Relaxed structures: AlB5N6

In AlB5N6, every N atom was replaced by P, As or Sb. Each began in the structure of AlB5N6, and the atoms and the lattice relaxed within its symmetry.

AlB5N6 (P-6m2), unstable to distortion according to a learned potential, relaxed in PBE+D3(BJ) (VASP):
{"group": "P-6m2", "cell": {"a": 2.644, "c": 19.514}, "sites": [["Al", "1b", 0, 0, 0.5], ["B", "1e", "2/3", "1/3", 0], ["B", "2g", 0, 0, 0.1694], ["B", "2i", "2/3", "1/3", 0.3386], ["N", "1a", 0, 0, 0], ["N", "1d", "1/3", "2/3", 0.5], ["N", "2g", 0, 0, 0.3384], ["N", "2h", "1/3", "2/3", 0.1694]]}

AlB5P6 (P-6m2), unstable to distortion according to a learned potential, relaxed in PBE+D3(BJ) (VASP):
{"group": "P-6m2", "cell": {"a": 3.358, "c": 20.807}, "sites": [["Al", "1b", 0, 0, 0.5], ["B", "1e", "2/3", "1/3", 0], ["B", "2g", 0, 0, 0.1689], ["B", "2i", "2/3", "1/3", 0.3379], ["P", "1a", 0, 0, 0], ["P", "1d", "1/3", "2/3", 0.5], ["P", "2g", 0, 0, 0.3387], ["P", "2h", "1/3", "2/3", 0.1691]]}

AlB5As6 (P-6m2), unstable to distortion according to a learned potential, relaxed in PBE+D3(BJ) (VASP):
{"group": "P-6m2", "cell": {"a": 3.525, "c": 21.356}, "sites": [["Al", "1b", 0, 0, 0.5], ["As", "1a", 0, 0, 0], ["As", "1d", "1/3", "2/3", 0.5], ["As", "2g", 0, 0, 0.3388], ["As", "2h", "1/3", "2/3", 0.1685], ["B", "1e", "2/3", "1/3", 0], ["B", "2g", 0, 0, 0.1666], ["B", "2i", "2/3", "1/3", 0.3363]]}

AlB5Sb6 (P-6m2), unstable to distortion according to a learned potential, relaxed in PBE+D3(BJ) (VASP):
{"group": "P-6m2", "cell": {"a": 3.911, "c": 19.068}, "sites": [["Al", "1b", 0, 0, 0.5], ["B", "1e", "2/3", "1/3", 0], ["B", "2g", 0, 0, 0.1303], ["B", "2i", "2/3", "1/3", 0.3095], ["Sb", "1a", 0, 0, 0], ["Sb", "1d", "1/3", "2/3", 0.5], ["Sb", "2g", 0, 0, 0.3333], ["Sb", "2h", "1/3", "2/3", 0.1652]]}
